Relaxed structures: Sc2Te3

In Sc2Te3, every Sc atom was replaced by Ga, In or Lu. Each began in the structure of Sc2Te3, and the atoms and the lattice relaxed within its symmetry.

Sc2Te3 (P21/m), relaxed in vdW-DF (SIESTA):
{"group": "P2_1/m", "cell": {"a": 7.405, "b": 4.219, "c": 10.659, "beta": 103.0}, "sites": [["Sc", "2e", 0.1299, 0.75, 0.1464], ["Sc", "2e", 0.2719, 0.75, 0.5099], ["Te", "2e", 0.0343, 0.25, 0.3408], ["Te", "2e", 0.2481, 0.25, 0.999], ["Te", "2e", 0.4791, 0.25, 0.6716]]}

Ga2Te3 (P21/m), unstable to distortion according to a learned potential, relaxed in r2SCAN (our DFT code):
{"group": "P2_1/m", "cell": {"a": 7.693, "b": 4.033, "c": 10.35, "beta": 96.32}, "sites": [["Ga", "2e", 0.0307, 0.25, 0.8674], ["Ga", "2e", 0.3515, 0.25, 0.408], ["Te", "2e", 0.0241, 0.25, 0.3225], ["Te", "2e", 0.2405, 0.75, 0.9956], ["Te", "2e", 0.4564, 0.25, 0.6661]]}

Ga2Te3 (P21/m), unstable to distortion according to a learned potential, relaxed in PBEsol (our DFT code):
{"group": "P2_1/m", "cell": {"a": 7.318, "b": 4.035, "c": 9.67, "beta": 93.33}, "sites": [["Ga", "2e", 0.0494, 0.25, 0.86], ["Ga", "2e", 0.3383, 0.25, 0.4181], ["Te", "2e", 0.008, 0.75, 0.6581], ["Te", "2e", 0.2538, 0.75, 0.0003], ["Te", "2e", 0.4709, 0.25, 0.6833]]}

Ga2Te3 (P21/m), unstable to distortion according to a learned potential, relaxed in vdW-DF (SIESTA):
{"group": "P2_1/m", "cell": {"a": 7.939, "b": 4.188, "c": 10.729, "beta": 96.87}, "sites": [["Ga", "2e", 0.0322, 0.25, 0.8671], ["Ga", "2e", 0.3489, 0.25, 0.4079], ["Te", "2e", 0.0183, 0.25, 0.3249], ["Te", "2e", 0.2428, 0.75, 0.0001], ["Te", "2e", 0.4592, 0.25, 0.6663]]}

In2Te3 (P21/m), relaxed in r2SCAN (our DFT code):
{"group": "P2_1/m", "cell": {"a": 7.888, "b": 4.263, "c": 10.701, "beta": 94.84}, "sites": [["In", "2e", 0.0481, 0.25, 0.8643], ["In", "2e", 0.3378, 0.25, 0.4097], ["Te", "2e", 0.0034, 0.75, 0.6684], ["Te", "2e", 0.2489, 0.75, 0.0021], ["Te", "2e", 0.4587, 0.25, 0.6713]]}

In2Te3 (P21/m), relaxed in PBEsol (our DFT code):
{"group": "P2_1/m", "cell": {"a": 7.488, "b": 4.26, "c": 10.104, "beta": 91.68}, "sites": [["In", "2e", 0.0706, 0.25, 0.859], ["In", "2e", 0.3188, 0.25, 0.4255], ["Te", "2e", 0.0383, 0.75, 0.6545], ["Te", "2e", 0.2614, 0.75, 0.0097], ["Te", "2e", 0.4788, 0.25, 0.6855]]}

In2Te3 (P21/m), relaxed in vdW-DF (SIESTA):
{"group": "P2_1/m", "cell": {"a": 8.147, "b": 4.404, "c": 11.064, "beta": 95.74}, "sites": [["In", "2e", 0.0497, 0.25, 0.8642], ["In", "2e", 0.3345, 0.25, 0.4099], ["Te", "2e", 0.0091, 0.75, 0.667], ["Te", "2e", 0.2486, 0.75, 0.0068], ["Te", "2e", 0.4637, 0.25, 0.6713]]}

Lu2Te3 (P21/m), relaxed in r2SCAN (our DFT code):
{"group": "P2_1/m", "cell": {"a": 7.477, "b": 4.29, "c": 10.78, "beta": 102.47}, "sites": [["Lu", "2e", 0.1348, 0.75, 0.1452], ["Lu", "2e", 0.2697, 0.75, 0.5151], ["Te", "2e", 0.0413, 0.25, 0.3423], ["Te", "2e", 0.2491, 0.25, 0.9952], ["Te", "2e", 0.4816, 0.25, 0.6725]]}

Lu2Te3 (P21/m), relaxed in PBEsol (our DFT code):
{"group": "P2_1/m", "cell": {"a": 7.328, "b": 4.213, "c": 10.587, "beta": 102.33}, "sites": [["Lu", "2e", 0.1353, 0.75, 0.1441], ["Lu", "2e", 0.2693, 0.75, 0.5116], ["Te", "2e", 0.0373, 0.25, 0.3387], ["Te", "2e", 0.2562, 0.25, 0.9922], ["Te", "2e", 0.4776, 0.25, 0.6768]]}

Lu2Te3 (P21/m), relaxed in vdW-DF (SIESTA):
{"group": "P2_1/m", "cell": {"a": 7.633, "b": 4.375, "c": 10.985, "beta": 102.24}, "sites": [["Lu", "2e", 0.135, 0.75, 0.1439], ["Lu", "2e", 0.2718, 0.75, 0.5157], ["Te", "2e", 0.0425, 0.25, 0.3435], ["Te", "2e", 0.2482, 0.25, 0.9939], ["Te", "2e", 0.4804, 0.25, 0.6725]]}

In2Te3 (P21/m), held on the lattice of Sc2Te3, relaxed in r2SCAN (our DFT code):
{"group": "P2_1/m", "cell": {"a": 7.262, "b": 4.143, "c": 10.46, "beta": 103.01}, "sites": [["In", "2e", 0.1467, 0.75, 0.1345], ["In", "2e", 0.2689, 0.75, 0.5133], ["Te", "2e", 0.0448, 0.25, 0.3423], ["Te", "2e", 0.2536, 0.25, 0.977], ["Te", "2e", 0.4824, 0.25, 0.6778]]}

In2Te3 (P21/m), held on the lattice of Sc2Te3, relaxed in PBEsol (our DFT code):
{"group": "P2_1/m", "cell": {"a": 7.106, "b": 4.055, "c": 10.24, "beta": 102.96}, "sites": [["In", "2e", 0.1412, 0.75, 0.1354], ["In", "2e", 0.2735, 0.75, 0.5084], ["Te", "2e", 0.04, 0.25, 0.3378], ["Te", "2e", 0.2666, 0.25, 0.977], ["Te", "2e", 0.4746, 0.25, 0.685]]}

In2Te3 (P21/m), held on the lattice of Sc2Te3, relaxed in vdW-DF (SIESTA):
{"group": "P2_1/m", "cell": {"a": 7.406, "b": 4.219, "c": 10.659, "beta": 102.99}, "sites": [["In", "2e", 0.1511, 0.75, 0.133], ["In", "2e", 0.2686, 0.75, 0.5093], ["Te", "2e", 0.0423, 0.25, 0.3401], ["Te", "2e", 0.256, 0.25, 0.972], ["Te", "2e", 0.4763, 0.25, 0.6803]]}
